Tetragonal LaScPt2Zn from first principles

LaScPt2Zn was derived from SrScPt2Zn (I-4m2) by replacing Sr by La.

Method
r2SCAN: meta-GGA DFT, gave the structure
HSE06: hybrid DFT, relaxed for itself

Computing times, on virtual CPUs of a shared Intel Xeon server
Method | k-points | One run
r2SCAN | 9×9×9 | 2.2 min on 1 CPU
r2SCAN+SOC | 9×9×9 | 2.1 min on 2 CPUs
HISS | 7×7×7 | 2 min on 4 CPUs
HSE06 | 7×7×7 | 2 min on 4 CPUs
One run is the wall time to compute the 5-atom cell from scratch, at fixed geometry with those k-points, plus any analysis of its bands, orbitals and charges, which differs between methods.

The plasma energy is the unscreened one, from the bands' slopes on the Fermi surface, which was sampled on a fine grid of its own, and not on the k-mesh. It is not the plasmon's energy, which is shifted by transitions between bands. Among metals that have been measured, Drude fits to optical data mostly come within 10% of such values for simple and noble metals. They are up to about 40% lower for transition metals and their compounds, and lower still for strongly correlated ones. The mean over directions is a root mean square. Spin-orbit coupling can matter with Pt: in tests on metals with 5d elements, it lowered the plasma energy by 5% typically and 17% at most. The resistivity is only the part that phonons cause in a perfect, ordered crystal, by the Boltzmann equation with harmonic phonons and no thermal expansion. In tests, half of 74 compounds measured 1.1 to 2 times r2SCAN's value, or 1.2 to 2.1 times PBEsol's, in part from their defects. A quarter measured more, carbides often several times as much, and a few about a third less than was computed. Spin-orbit coupling is left out, and can matter with Pt: in tests with Ta, W, Re, Ir and Pt, leaving it out put the resistivity 4 to 36% low. The mean over directions is the inverse of the mean conductivity, and is near a polycrystal's value. HSE06 tends to make a metal's bands too wide and its moments too large, so a GGA is often nearer to measurement.

Structure
data_LaScPt2Zn
_symmetry_space_group_name_H-M 'I-4m2'
_symmetry_Int_Tables_number 119
_cell_length_a 4.092
_cell_length_b 4.092
_cell_length_c 12.444
_cell_angle_alpha 90
_cell_angle_beta 90
_cell_angle_gamma 90
loop_
_atom_site_label
_atom_site_fract_x
_atom_site_fract_y
_atom_site_fract_z
Sc1 0 0.5 0.25
Zn1 0.5 0 0.25
La1 0 0 0
Pt1 0 0 0.3893

Stability
At 0 K, r2SCAN finds no imaginary vibration in a supercell of 135 atoms.

Properties
Property | Method and value
Formation energy (eV/atom) | r2SCAN gives −1.080, HSE06 gives −1.109
Volume per atom (Å³) | r2SCAN gives 20.84, HSE06 gives 20.96
Resistivity from phonons at 300 K (mean over directions), in μΩ cm | r2SCAN gives 50.2
Drude plasma energy (mean over directions), in eV | r2SCAN gives 3.76

It has no band gap in r2SCAN. It has none in HISS or HSE06 either.